Relaxed structures: Fe4Co3Ni

In Fe4Co3Ni, every Ni atom was replaced by Mn, Pd or Pt. Each began in the structure of Fe4Co3Ni, and the atoms and the lattice relaxed within its symmetry.

Fe4Co3Pd (Im-3m), held on the lattice of Fe4Co3Ni, spin-polarized, relaxed in PBEsol:
{"group": "Im-3m", "cell": {"a": 5.6}, "sites": [["Co", "6b", 0, 0, 0.5], ["Fe", "8c", 0.25, 0.25, 0.25], ["Pd", "2a", 0, 0, 0]]}
